Relaxed structures: ScPdGa4

In ScPdGa4, one Ga atom in 16 (10-fold site) was replaced by Cd, Hg or Pb. All runs used one cell of 24 atoms, in which the atoms and the lattice relaxed.

ScPdGa4 (P21/m), relaxed in HSE06:
{"group": "P2_1/m", "cell": {"a": 4.108, "b": 6.703, "c": 7.764, "beta": 105.29}, "sites": [["Ga", "2a", 0, 0, 0], ["Ga", "2e", 0.4413, 0.75, 0.8829], ["Ga", "4f", 0.1756, 0.0477, 0.35], ["Pd", "2e", 0.2758, 0.75, 0.5525], ["Sc", "2e", 0.3741, 0.25, 0.7494]]}

Cd substituting for Ga (10-fold site) in ScPdGa4 (P21/m), 1 in 16, relaxed in r2SCAN:
24
Lattice="-4.1385 6.6294 0.031 -4.1385 -6.6294 0.031 2.0888 0 7.5239" pbc="T T T"
Ga -0.093 -0.07 0.029
Ga -4.232 -3.244 0.06
Cd -6.243 1.657 0.853
Ga -2.056 1.657 0.89
Sc -6.212 -1.689 1.946
Sc -2.074 -1.625 1.915
Ga -4.153 0.327 2.635
Ga -4.153 2.988 2.635
Ga -4.106 -3.61 2.697
Ga 0.033 0.295 2.666
Pd -2.04 1.657 3.347
Pd -6.203 1.657 3.517
Pd 0.018 -1.71 4.198
Pd -4.121 -1.604 4.229
Ga -2.011 -0.311 4.897
Ga -2.011 3.626 4.897
Ga -2.081 -2.981 4.964
Ga -6.219 -0.333 4.995
Sc -4.08 1.657 5.515
Sc 0.024 1.657 5.668
Ga 0.005 -1.764 6.676
Ga -4.134 -1.551 6.707
Ga -1.989 0.005 7.531
Ga -1.989 3.31 7.531

Cd substituting for Ga (10-fold site) in ScPdGa4 (P21/m), 1 in 16, relaxed in PBEsol:
24
Lattice="-4.1303 6.5501 0.0285 -4.1303 -6.5501 0.0285 2.0892 0 7.5065" pbc="T T T"
Ga -0.086 -0.056 0.028
Ga -4.216 -3.219 0.056
Cd -6.222 1.638 0.832
Ga -2.053 1.638 0.871
Sc -6.197 -1.668 1.95
Sc -2.067 -1.607 1.921
Ga -4.145 0.312 2.627
Ga -4.145 2.963 2.627
Ga -4.098 -3.561 2.686
Ga 0.032 0.286 2.658
Pd -2.041 1.638 3.318
Pd -6.188 1.638 3.478
Pd 0.018 -1.685 4.207
Pd -4.112 -1.59 4.235
Ga -2.009 -0.297 4.888
Ga -2.009 3.572 4.888
Ga -2.073 -2.955 4.951
Ga -6.204 -0.32 4.979
Sc -4.078 1.638 5.491
Sc 0.024 1.638 5.638
Ga 0.013 -1.74 6.675
Ga -4.117 -1.535 6.704
Ga -1.977 0.003 7.513
Ga -1.977 3.272 7.513

Cd substituting for Ga (10-fold site) in ScPdGa4 (P21/m), 1 in 16, relaxed in HSE06:
24
Lattice="-4.1471 6.6663 0.0266 -4.1471 -6.6663 0.0266 2.1014 0 7.5388" pbc="T T T"
Ga -0.082 -0.059 0.024
Ga -4.229 -3.275 0.05
Cd -6.247 1.667 0.864
Ga -2.06 1.667 0.906
Sc -6.22 -1.69 1.943
Sc -2.073 -1.643 1.917
Ga -4.156 0.331 2.648
Ga -4.156 3.002 2.648
Ga -4.116 -3.635 2.706
Ga 0.031 0.302 2.68
Pd -2.045 1.667 3.367
Pd -6.215 1.667 3.526
Pd 0.02 -1.717 4.193
Pd -4.127 -1.617 4.22
Ga -2.016 -0.317 4.896
Ga -2.016 3.65 4.896
Ga -2.081 -2.993 4.953
Ga -6.228 -0.34 4.98
Sc -4.097 1.667 5.524
Sc 0.027 1.667 5.676
Ga 0.018 -1.757 6.673
Ga -4.13 -1.576 6.7
Ga -1.984 0.004 7.543
Ga -1.984 3.329 7.543

Hg substituting for Ga (10-fold site) in ScPdGa4 (P21/m), 1 in 16, relaxed in r2SCAN:
24
Lattice="-4.1418 6.6539 0.0299 -4.1418 -6.6539 0.0299 2.0925 0 7.5073" pbc="T T T"
Ga -0.104 -0.087 0.038
Ga -4.245 -3.24 0.068
Hg -6.241 1.663 0.745
Ga -2.056 1.663 0.889
Sc -2.074 -1.642 1.927
Sc -6.216 -1.685 1.957
Ga -4.148 0.329 2.634
Ga -4.148 2.998 2.634
Ga -4.116 -3.626 2.698
Ga 0.026 0.299 2.668
Pd -2.041 1.663 3.351
Pd -6.208 1.663 3.476
Pd 0.014 -1.716 4.194
Pd -4.128 -1.611 4.224
Ga -2.087 -2.999 4.946
Ga -2.016 -0.315 4.897
Ga -2.016 3.642 4.897
Ga -6.229 -0.328 4.976
Sc -4.094 1.663 5.475
Sc 0.022 1.663 5.654
Ga 0.01 -1.783 6.666
Ga -4.132 -1.544 6.696
Ga -1.964 -0.034 7.531
Ga -1.964 3.361 7.531

Hg substituting for Ga (10-fold site) in ScPdGa4 (P21/m), 1 in 16, relaxed in PBEsol:
24
Lattice="-4.133 6.5714 0.0297 -4.133 -6.5714 0.0297 2.0883 0 7.4921" pbc="T T T"
Ga -0.099 -0.072 0.036
Ga -4.232 -3.214 0.066
Hg -6.223 1.643 0.741
Ga -2.05 1.643 0.874
Sc -2.07 -1.622 1.931
Sc -6.203 -1.664 1.961
Ga -4.141 0.314 2.628
Ga -4.141 2.972 2.628
Ga -4.108 -3.573 2.691
Ga 0.025 0.288 2.661
Pd -2.042 1.643 3.325
Pd -6.194 1.643 3.446
Pd 0.013 -1.692 4.203
Pd -4.12 -1.593 4.233
Ga -2.081 -2.971 4.937
Ga -2.013 -0.302 4.89
Ga -2.013 3.588 4.89
Ga -6.214 -0.315 4.967
Sc -4.088 1.643 5.46
Sc 0.021 1.643 5.629
Ga 0.013 -1.761 6.667
Ga -4.12 -1.525 6.697
Ga -1.958 -0.022 7.513
Ga -1.958 3.308 7.513

Hg substituting for Ga (10-fold site) in ScPdGa4 (P21/m), 1 in 16, relaxed in HSE06:
24
Lattice="-4.1462 6.6871 0.0262 -4.1462 -6.6871 0.0262 2.1015 0 7.5233" pbc="T T T"
Ga -0.09 -0.069 0.031
Ga -4.236 -3.274 0.057
Hg -6.242 1.672 0.774
Ga -2.057 1.672 0.906
Sc -6.218 -1.691 1.948
Sc -2.072 -1.652 1.922
Ga -4.151 0.334 2.647
Ga -4.151 3.01 2.647
Ga -4.118 -3.65 2.704
Ga 0.028 0.307 2.678
Pd -2.044 1.672 3.37
Pd -6.213 1.672 3.497
Pd 0.016 -1.719 4.186
Pd -4.13 -1.625 4.212
Ga -2.083 -3.007 4.941
Ga -2.019 -0.32 4.897
Ga -2.019 3.663 4.897
Ga -6.23 -0.336 4.967
Sc -4.102 1.672 5.502
Sc 0.025 1.672 5.664
Ga 0.02 -1.773 6.661
Ga -4.126 -1.571 6.688
Ga -1.966 -0.021 7.542
Ga -1.966 3.365 7.542

Pb substituting for Ga (10-fold site) in ScPdGa4 (P21/m), 1 in 16, relaxed in r2SCAN:
24
Lattice="-4.2562 6.6476 0.168 -4.2562 -6.6476 0.168 1.903 0 7.3675" pbc="T T T"
Ga -0.386 -0.426 0.089
Ga -4.642 -2.898 0.257
Pb -6.65 1.662 0.872
Ga -1.919 1.662 0.899
Sc -2.33 -1.603 2.082
Sc -6.586 -1.72 2.25
Ga -0.092 0.236 2.71
Ga -4.337 0.356 2.692
Ga -4.337 2.968 2.692
Ga -4.348 -3.56 2.878
Pd -2.127 1.662 3.339
Pd -6.464 1.662 3.566
Pd -0.097 -1.824 4.218
Pd -4.353 -1.499 4.386
Ga -2.101 -0.357 4.877
Ga -2.101 3.681 4.877
Ga -2.282 -3.034 4.991
Ga -6.539 -0.29 5.159
Sc -4.088 1.662 5.419
Sc -0.042 1.662 5.543
Ga -0.356 -2.055 6.688
Ga -4.613 -1.269 6.856
Ga -2.133 0.1 7.465
Ga -2.133 3.223 7.465

Pb substituting for Ga (10-fold site) in ScPdGa4 (P21/m), 1 in 16, relaxed in PBEsol:
24
Lattice="-4.234 6.5814 0.1641 -4.234 -6.5814 0.1641 1.8993 0 7.3539" pbc="T T T"
Ga -0.383 -0.424 0.097
Ga -4.617 -2.866 0.261
Pb -6.633 1.645 0.844
Ga -1.912 1.645 0.891
Sc -2.306 -1.598 2.085
Sc -6.54 -1.693 2.249
Ga -0.09 0.232 2.707
Ga -4.318 0.339 2.675
Ga -4.318 2.952 2.675
Ga -4.324 -3.522 2.871
Pd -2.126 1.645 3.323
Pd -6.426 1.645 3.527
Pd -0.093 -1.802 4.223
Pd -4.327 -1.488 4.387
Ga -2.089 -0.348 4.87
Ga -2.089 3.639 4.87
Ga -2.268 -3.018 4.983
Ga -6.502 -0.273 5.147
Sc -4.083 1.645 5.387
Sc -0.046 1.645 5.528
Ga -0.331 -2.059 6.683
Ga -4.565 -1.232 6.847
Ga -2.101 0.097 7.445
Ga -2.101 3.194 7.445

Pb substituting for Ga (10-fold site) in ScPdGa4 (P21/m), 1 in 16, relaxed in HSE06:
24
Lattice="-4.2409 6.6985 0.1405 -4.2409 -6.6985 0.1405 1.9454 0 7.4074" pbc="T T T"
Ga -0.358 -0.395 0.084
Ga -4.599 -2.954 0.225
Pb -6.603 1.675 0.86
Ga -1.954 1.675 0.927
Sc -2.28 -1.638 2.056
Sc -6.521 -1.711 2.196
Ga -0.076 0.251 2.724
Ga -4.293 0.358 2.682
Ga -4.293 2.991 2.682
Ga -4.317 -3.6 2.864
Pd -2.107 1.675 3.374
Pd -6.42 1.675 3.547
Pd -0.071 -1.828 4.204
Pd -4.312 -1.521 4.345
Ga -2.079 -0.362 4.881
Ga -2.079 3.712 4.881
Ga -2.25 -3.054 4.98
Ga -6.49 -0.295 5.12
Sc -4.083 1.675 5.428
Sc -0.028 1.675 5.591
Ga -0.285 -2.037 6.677
Ga -4.526 -1.313 6.817
Ga -2.087 0.061 7.488
Ga -2.087 3.289 7.488
